Relaxed structures: Ga2AlP2As

Films of Ga2AlP2As with (010) faces were cut to different thicknesses. Each has the bulk's composition, and bare surfaces. Indices refer to the conventional cell of the ordered crystal (Imm2). On the tetragonal axes of the simpler crystal in which Al and Ga aren't told apart, (010) is of the type {100}. The in-plane lattice was held at the bulk's, and all atoms relaxed.

The (010) surface of Ga2AlP2As (Imm2), 3.9 Å film, relaxed in PBEsol (VASP):
12
Lattice="3.9032 0 0 0 16.5557 0 0 0 14.9519" pbc="T T F"
As 0 14.686 5.336
P 0 4.345 6.515
Al 1.952 13.956 6.568
Ga 0 0.113 6.675
Ga 1.952 3.171 6.974
P 0 9.256 7.368
P 1.952 0.978 7.583
Ga 0 11.449 7.978
Ga 1.952 8.391 8.277
Al 0 5.678 8.384
P 1.952 12.623 8.437
As 1.952 6.409 9.615

The (010) surface of Ga2AlP2As (Imm2), 5.9 Å film, relaxed in PBEsol (VASP):
18
Lattice="3.9032 0 0 0 16.5557 0 0 0 16.9038" pbc="T T F"
As 0 15.211 6.199
P 0 4.079 6.331
P 0 9.736 6.319
Ga 1.952 8.566 6.848
Ga 1.952 2.928 6.896
Al 1.952 13.963 6.852
P 1.952 1.156 8.452
Al 0 5.205 8.452
As 1.952 6.709 8.452
Ga 0 10.838 8.452
P 1.952 12.225 8.452
Ga 0 16.319 8.452
Ga 1.952 2.928 10.008
Ga 1.952 8.566 10.055
Al 1.952 13.963 10.051
P 0 4.079 10.573
P 0 9.736 10.585
As 0 15.211 10.705

The (010) surface of Ga2AlP2As (Imm2), 7.8 Å film, relaxed in PBEsol (VASP):
24
Lattice="3.9032 0 0 0 16.5557 0 0 0 18.8556" pbc="T T F"
P 0 4.027 6.248
As 0 15.173 6.225
P 0 9.821 6.338
Ga 1.952 8.678 6.921
Ga 1.952 2.954 6.952
Al 1.952 14.016 7.046
Al 0 5.309 8.23
Ga 0 16.425 8.348
As 1.952 6.777 8.407
Ga 0 10.928 8.426
P 1.952 1.224 8.497
P 1.952 12.28 8.607
P 0 4.003 10.248
Ga 1.952 2.651 10.43
P 0 9.502 10.358
As 0 15.054 10.449
Ga 1.952 8.147 10.507
Al 1.952 13.587 10.625
Al 0 5.739 11.81
Ga 0 0.4 11.935
Ga 0 11.232 11.904
P 1.952 1.543 12.518
As 1.952 6.895 12.631
P 1.952 12.305 12.607
